ScGa2AlN4 (P3m1)

ScGa2AlN4 was built from InGa2AlN4 (P3m1; itself made from GaN by substitution) by replacing In by Sc.

The geometry is from PBEsol (VASP, 520 eV cutoff) under symmetry constraints. Values from the machine-learned potential PET-OMAD-S follow a separate relaxation.

Computing times, on virtual CPUs of a shared server
Method | k-points | One run
PBEsol (VASP) | 12×12×3 | 2.1 min on 1 CPU
PET-OMAD-S | n/a | under 1 s on 1 CPU
One run is the wall time to compute the 8-atom cell from scratch, at fixed geometry with those k-points, plus any analysis of its bands, orbitals and charges, which differs between methods.

In PBEsol, the valence edge lies off the points of symmetry and was only roughly located, which at times puts the hole mass 10% or more off.

The crystal is trigonal (P3m1). Its primitive cell in fractional coordinates:
a, b, c = 3.232, 3.232, 10.472 Å; α, β, γ = 90°, 90°, 120°
N 0.6667 0.3333 0.4277
N 0.3333 0.6667 0.1845
N 0.6667 0.3333 0.9387
N 0.3333 0.6667 0.7034
Al 0.6667 0.3333 0.757
Ga 0.6667 0.3333 0.2422
Ga 0.3333 0.6667 0.9969
Sc 0.3333 0.6667 0.4996

Sc has 4 N at 2.01 to 2.13 Å; Al has 4 N at 1.90 to 1.95 Å; Ga has 4 N at 1.94 to 1.97 Å.

At 0 K, PET-OMAD-S finds no imaginary vibration in a supercell of 32 atoms.

Property | PBEsol | PET-OMAD-S
Band gap (eV) | 2.59 | n/a
Formation energy (eV/atom) | −1.070 | −1.065
Volume per atom (Å³) | 11.84 | 11.83
Bulk modulus (GPa) | n/a | 172
Harmonic-mean electron mass (m_e) | 0.254 | n/a
Harmonic-mean hole mass (m_e) | 0.78 | n/a

In PBEsol the gap is nearly direct; the valence edge is mainly N p; the conduction edge is mainly N s and Ga s.